Relaxed structures: Ta3Au

In Ta3Au, one Au atom in 8 was replaced by Mg, Ge or As. All runs used one cell of 32 atoms, in which the atoms and the lattice relaxed.

Mg substituting for Au in Ta3Au (Pm-3n), 1 in 8, relaxed in r2SCAN (VASP):
{"group": "Im-3", "cell": {"a": 10.436}, "sites": [["Au", "6b", 0, 0, 0.5], ["Au", "8c", 0.25, 0.25, 0.25], ["Mg", "2a", 0, 0, 0], ["Ta", "24g", 0, 0.2439, 0.1276], ["Ta", "24g", 0, 0.2542, 0.3765]]}

Mg substituting for Au in Ta3Au (Pm-3n), 1 in 8, relaxed in PBEsol (GPAW):
{"group": "Im-3", "cell": {"a": 10.379}, "sites": [["Au", "6b", 0, 0, 0.5], ["Au", "8c", 0.25, 0.25, 0.25], ["Mg", "2a", 0, 0, 0], ["Ta", "24g", 0, 0.2452, 0.127], ["Ta", "24g", 0, 0.2537, 0.376]]}

Ge substituting for Au in Ta3Au (Pm-3n), 1 in 8, relaxed in r2SCAN (VASP):
{"group": "Im-3", "cell": {"a": 10.415}, "sites": [["Au", "6b", 0, 0, 0.5], ["Au", "8c", 0.25, 0.25, 0.25], ["Ge", "2a", 0, 0, 0], ["Ta", "24g", 0, 0.241, 0.1268], ["Ta", "24g", 0, 0.2543, 0.3765]]}

Ge substituting for Au in Ta3Au (Pm-3n), 1 in 8, relaxed in PBEsol (GPAW):
{"group": "Im-3", "cell": {"a": 10.361}, "sites": [["Au", "6b", 0, 0, 0.5], ["Au", "8c", 0.25, 0.25, 0.25], ["Ge", "2a", 0, 0, 0], ["Ta", "24g", 0, 0.2416, 0.1266], ["Ta", "24g", 0, 0.2541, 0.3764]]}

As substituting for Au in Ta3Au (Pm-3n), 1 in 8, relaxed in r2SCAN (VASP):
{"group": "Im-3", "cell": {"a": 10.413}, "sites": [["As", "2a", 0, 0, 0], ["Au", "6b", 0, 0, 0.5], ["Au", "8c", 0.25, 0.25, 0.25], ["Ta", "24g", 0, 0.2413, 0.1268], ["Ta", "24g", 0, 0.2542, 0.3766]]}

As substituting for Au in Ta3Au (Pm-3n), 1 in 8, relaxed in PBEsol (GPAW):
{"group": "Im-3", "cell": {"a": 10.358}, "sites": [["As", "2a", 0, 0, 0], ["Au", "6b", 0, 0, 0.5], ["Au", "8c", 0.25, 0.25, 0.25], ["Ta", "24g", 0, 0.2418, 0.1266], ["Ta", "24g", 0, 0.254, 0.3764]]}
